Tetragonal SrBiNO2 from first principles

This crystal was built from SrSbNO2 (I4/mcm; itself made from SrTaNO2 by substitution) by replacing Sb by Bi.

The geometry is from PBEsol (VASP, 520 eV cutoff) under symmetry constraints. Single-point runs followed with r2SCAN (VASP). Values from the machine-learned potential MACE-MPA-0 follow a separate relaxation.

Computing times, on virtual CPUs of a shared server
Method | k-points | One run
PBEsol (VASP) | 8×8×8 | 3.5 min on 2 CPUs
r2SCAN (VASP) | 8×8×8 | 4.7 min on 4 CPUs
MACE-MPA-0 | n/a | under 1 s on 1 CPU
One run is the wall time to compute the 10-atom cell from scratch, at fixed geometry with those k-points, plus any analysis of its bands, orbitals and charges, which differs between methods.

A machine-learned potential finds that this structure, once disturbed, distorts and gains at least 60 meV per atom. The density of states is a broadened average over interpolated bands, and can be 20% or more from the value at the Fermi level itself. The orbitals' densities at the program's own Fermi level add up to more than the PBEsol density of states. Two such values in three are over 10% too low, and some by half.

The crystal is tetragonal (I4/mcm). Its primitive cell in POSCAR format:
SrBiNO2
1.0
-2.9614 2.9614 4.238
2.9614 -2.9614 4.238
2.9614 2.9614 -4.238
N O Sr Bi
2 4 2 2
Direct
0.75 0.75 0
0.25 0.25 0
0.8198 0.3198 0.1395
0.3198 0.1802 0.5
0.1802 0.6802 0.8605
0.6802 0.8198 0.5
0.75 0.25 0.5
0.25 0.75 0.5
0.5 0.5 0
0 0 0

Property | Method and value
Formation energy (eV/atom) | PBEsol gives −1.040, MACE-MPA-0 gives −1.105
Volume per atom (Å³) | PBEsol gives 14.87, MACE-MPA-0 gives 15.46
Density of states within 0.4 eV of E_F (states/eV per atom) | PBEsol gives 0.34, r2SCAN gives 0.30

It has no band gap in PBEsol, and the states at the Fermi level are mainly N p and O p.

At 0 K, MACE-MPA-0 finds it unstable, with imaginary vibration at the zone centre (down to 131i cm⁻¹).